Crystal record: Hf4AgZn (P4/mmm)

Hf4AgZn was built from Ti4AgZn (P4/mmm) by replacing Ti by Hf.

How was it computed?
r2SCAN: meta-GGA DFT (our DFT code), gave the structure
PBEsol: plane-wave DFT (our DFT code), relaxed for itself

Computing times, on virtual CPUs of a shared Intel Xeon server
Method | k-points | One run
r2SCAN (our DFT code) | 13×13×4 | 2.9 min on 1 CPU
PBEsol (our DFT code) | 13×13×4 | 1.8 min on 1 CPU
rMS-RPBEl (VASP) | 13×13×4 | not given
TPSS (VASP) | 13×13×4 | not given
HSE06 (our DFT code) | 11×11×3 | 1.7 min on 8 CPUs
One run is the wall time to compute the 6-atom cell from scratch, at fixed geometry with those k-points, plus any analysis of its bands, orbitals and charges, which differs between methods.

The plasma energy is the unscreened one, from the bands' slopes on the Fermi surface, which was sampled on a fine grid of its own, and not on the k-mesh. It is not the plasmon's energy, which is shifted by transitions between bands. Among metals that have been measured, Drude fits to optical data mostly come within 10% of such values for simple and noble metals. They are up to about 40% lower for transition metals and their compounds, and lower still for strongly correlated ones. The mean over directions is a root mean square. Spin-orbit coupling can matter with Hf: in tests on metals with 5d elements, it lowered the plasma energy by 5% typically and 17% at most. The resistivity is only the part that phonons cause in a perfect, ordered crystal, by the Boltzmann equation with harmonic phonons and no thermal expansion. In tests, half of 74 compounds measured 1.1 to 2 times r2SCAN's value, or 1.2 to 2.1 times PBEsol's, in part from their defects. A quarter measured more, carbides often several times as much, and a few about a third less than was computed. Spin-orbit coupling is left out, and can matter with Hf: in tests with Ta, W, Re, Ir and Pt, leaving it out put the resistivity 4 to 36% low. The mean over directions is the inverse of the mean conductivity, and is near a polycrystal's value.

Where are the atoms?
Tetragonal, P4/mmm (No. 123), with a = 3.220 Å, c = 11.560 Å
Hf 2g (0, 0, 0.3465), 2h (1/2, 1/2, 0.1695)
Zn 1d (1/2, 1/2, 1/2)
Ag 1a (0, 0, 0)

What does the calculation predict?
Formation energy (eV/atom): r2SCAN gives −0.154, PBEsol gives −0.156
Volume per atom (Å³): r2SCAN gives 19.98, PBEsol gives 19.47
Resistivity from phonons at 300 K (mean over directions), in μΩ cm: r2SCAN gives 40.5, PBEsol gives 45.6
Drude plasma energy (mean over directions), in eV: r2SCAN gives 3.19, PBEsol gives 3.29

It has no band gap in r2SCAN. It has none in HSE06 either.

What is known of its stability?
At 0 K, r2SCAN finds no imaginary vibration in a supercell of 192 atoms.